Computed properties of MgCdGe2O4 (Pm)

This crystal was built from MgCdSn2O4 (Pm; itself made from SnO by substitution) by replacing Sn by Ge.

The geometry is from r2SCAN (VASP, 520 eV cutoff) under symmetry constraints. Single-point runs followed with the hybrid HSE06@PBE (GPAW). Values from PBE (VASP) follow a separate relaxation.

Computing times, on virtual CPUs of a shared server
Method | k-points | One run
r2SCAN (VASP) | 8×10×5 | not given
PBE (VASP) | 8×10×5 | not given
r2SCAN+rVV10 (VASP) | 8×10×5 | not given
HSE06@PBE (GPAW) | 3×4×2 | 1.8 min on 2 CPUs
One run is the wall time to compute the 8-atom cell from scratch, at fixed geometry with those k-points, plus any analysis of its bands, orbitals and charges, which differs between methods.

A machine-learned potential finds that this structure, once disturbed, distorts and gains at least 137 meV per atom. The HSE06@PBE k-mesh misses a band edge, which was reached by a step of 0.25 eV along the r2SCAN bands.

Property | r2SCAN | HSE06@PBE | PBE
Band gap (eV) | 1.38 | 1.97 | 1.15
Formation energy (eV/atom) | −1.553 | n/a | −1.395
Volume per atom (Å³) | 14.21 | n/a | 14.82

In r2SCAN the gap is indirect; the conduction edge is mainly Cd s and O p. The machine-learned potential MACE-MPA-0 has no result, as it relaxes the crystal to another structure.

The crystal is monoclinic (Pm). Its primitive cell in fractional coordinates:
a, b, c = 4.886, 3.095, 8.462 Å; α, β, γ = 90°, 62.64°, 90°
O 0.0518 0.5 0.741
O 0.8706 0 0.0316
O 0.0731 0.5 0.237
O 0.9324 0 0.5115
Mg 0.8002 0 0.285
Cd 0.2747 0.5 0.9395
Ge 0.8076 0 0.8371
Ge 0.1896 0.5 0.4172

Mg has 4 O at 1.96 to 2.29 Å; Cd has 4 O at 2.24 to 2.38 Å; Ge has 3 O at 1.81 to 1.92 Å.